Relaxed structures: ZrTa5C6

One point defect at a time was put into ZrTa5C6: C vacancy (site 3 of 4); Ta vacancy (site 3 of 3). The perfect cell has 24 atoms. Its lattice was held, and the atoms relaxed.

ZrTa5C6 (P2/m), relaxed in r2SCAN (VASP):
{"group": "P2/m", "cell": {"a": 4.507, "b": 4.507, "c": 7.111, "beta": 108.47}, "sites": [["C", "1b", 0, 0.5, 0], ["C", "1d", 0.5, 0, 0], ["C", "2m", 0.1671, 0, 0.3343], ["C", "2n", 0.3302, 0.5, 0.6608], ["Ta", "1a", 0, 0, 0], ["Ta", "2m", 0.3332, 0, 0.6664], ["Ta", "2n", 0.1667, 0.5, 0.3334], ["Zr", "1e", 0.5, 0.5, 0]]}

ZrTa5C6 (P2/m), relaxed in PBEsol (VASP):
{"group": "P2/m", "cell": {"a": 4.479, "b": 4.48, "c": 7.07, "beta": 108.46}, "sites": [["C", "1b", 0, 0.5, 0], ["C", "1d", 0.5, 0, 0], ["C", "2m", 0.1671, 0, 0.3342], ["C", "2n", 0.3304, 0.5, 0.6612], ["Ta", "1a", 0, 0, 0], ["Ta", "2m", 0.3333, 0, 0.6665], ["Ta", "2n", 0.1665, 0.5, 0.333], ["Zr", "1e", 0.5, 0.5, 0]]}

A neutral C vacancy (site 3 of 4) in ZrTa5C6 (P2/m), 24-atom cell, relaxed in r2SCAN (VASP):
{"group": "C2/m", "cell": {"a": 9.013, "b": 9.014, "c": 7.111, "beta": 108.47}, "sites": [["C", "2b", 0, 0.5, 0], ["C", "4e", 0.25, 0.25, 0], ["C", "4i", 0.1643, 0, 0.6612], ["C", "4i", 0.1662, 0.5, 0.662], ["C", "8j", 0.0834, 0.2497, 0.3332], ["Ta", "4g", 0, 0.2626, 0], ["Ta", "4i", 0.0829, 0.5, 0.3368], ["Ta", "4i", 0.0883, 0, 0.3482], ["Ta", "8j", 0.1667, 0.2505, 0.6676], ["Zr", "4i", 0.2464, 0, 0.9984]]}

A neutral C vacancy (site 3 of 4) in ZrTa5C6 (P2/m), 24-atom cell, relaxed in PBEsol (VASP):
{"group": "C2/m", "cell": {"a": 8.957, "b": 8.959, "c": 7.07, "beta": 108.46}, "sites": [["C", "2b", 0, 0.5, 0], ["C", "4e", 0.25, 0.25, 0], ["C", "4i", 0.1645, 0, 0.6616], ["C", "4i", 0.1663, 0.5, 0.6624], ["C", "8j", "1/12", 0.2494, 0.333], ["Ta", "4g", 0, 0.2621, 0], ["Ta", "4i", 0.0828, 0.5, 0.3362], ["Ta", "4i", 0.0882, 0, 0.3478], ["Ta", "8j", 0.1669, 0.2506, 0.6681], ["Zr", "4i", 0.247, 0, 0.9985]]}

A neutral Ta vacancy (site 3 of 3) in ZrTa5C6 (P2/m), 24-atom cell, relaxed in r2SCAN (VASP):
{"group": "C2/m", "cell": {"a": 9.013, "b": 9.014, "c": 7.111, "beta": 108.47}, "sites": [["C", "4g", 0, 0.2585, 0], ["C", "4i", 0.0837, 0.5, 0.3335], ["C", "4i", 0.0864, 0, 0.342], ["C", "4i", 0.2413, 0.5, 0.9977], ["C", "8j", 0.1647, 0.2501, 0.6605], ["Ta", "2b", 0, 0.5, 0], ["Ta", "4i", 0.1645, 0, 0.6804], ["Ta", "4i", 0.1724, 0.5, 0.67], ["Ta", "8j", 0.0816, 0.2446, 0.3261], ["Zr", "4e", 0.25, 0.25, 0]]}

A neutral Ta vacancy (site 3 of 3) in ZrTa5C6 (P2/m), 24-atom cell, relaxed in PBEsol (VASP):
{"group": "C2/m", "cell": {"a": 8.957, "b": 8.959, "c": 7.07, "beta": 108.46}, "sites": [["C", "4g", 0, 0.2574, 0], ["C", "4i", 0.0836, 0.5, 0.333], ["C", "4i", 0.0857, 0, 0.34], ["C", "4i", 0.2426, 0.5, 0.9977], ["C", "8j", 0.1649, 0.25, 0.661], ["Ta", "2b", 0, 0.5, 0], ["Ta", "4i", 0.1649, 0, 0.6789], ["Ta", "4i", 0.1714, 0.5, 0.6691], ["Ta", "8j", 0.0818, 0.2452, 0.327], ["Zr", "4e", 0.25, 0.25, 0]]}
